Relaxed structures: Ce3TiSb5

In Ce3TiSb5, one Sb atom in 20 (8-fold site) was replaced by Cd or In. All runs used one cell of 36 atoms, in which the atoms and the lattice relaxed.

Cd substituting for Sb (8-fold site) in Ce3TiSb5 (P63/mcm), 1 in 20, spin-polarized, relaxed in PBEsol:
{"group": "P312", "cell": {"a": 9.17, "c": 12.291}, "sites": [["Cd", "1c", "1/3", "2/3", 0], ["Ce", "6l", 0.0022, 0.3853, 0.6246], ["Ce", "6l", 0.3863, 0.0079, 0.1281], ["Sb", "1d", "1/3", "2/3", 0.5], ["Sb", "1e", "2/3", "1/3", 0], ["Sb", "1f", "2/3", "1/3", 0.5], ["Sb", "2h", "1/3", "2/3", 0.2459], ["Sb", "2i", "2/3", "1/3", 0.2528], ["Sb", "6l", 0.0075, 0.2661, 0.8786], ["Sb", "6l", 0.2581, 0.0013, 0.3745], ["Ti", "1a", 0, 0, 0], ["Ti", "1b", 0, 0, 0.5], ["Ti", "2g", 0, 0, 0.2478]]}

In substituting for Sb (8-fold site) in Ce3TiSb5 (P63/mcm), 1 in 20, spin-polarized, relaxed in PBEsol:
{"group": "P312", "cell": {"a": 9.177, "c": 12.282}, "sites": [["Ce", "6l", 0.0013, 0.3848, 0.6246], ["Ce", "6l", 0.3856, 0.0051, 0.1269], ["In", "1c", "1/3", "2/3", 0], ["Sb", "1d", "1/3", "2/3", 0.5], ["Sb", "1e", "2/3", "1/3", 0], ["Sb", "1f", "2/3", "1/3", 0.5], ["Sb", "2h", "1/3", "2/3", 0.2476], ["Sb", "2i", "2/3", "1/3", 0.2517], ["Sb", "6l", 0.0047, 0.2636, 0.8774], ["Sb", "6l", 0.2581, 0.0009, 0.3745], ["Ti", "1a", 0, 0, 0], ["Ti", "1b", 0, 0, 0.5], ["Ti", "2g", 0, 0, 0.2486]]}
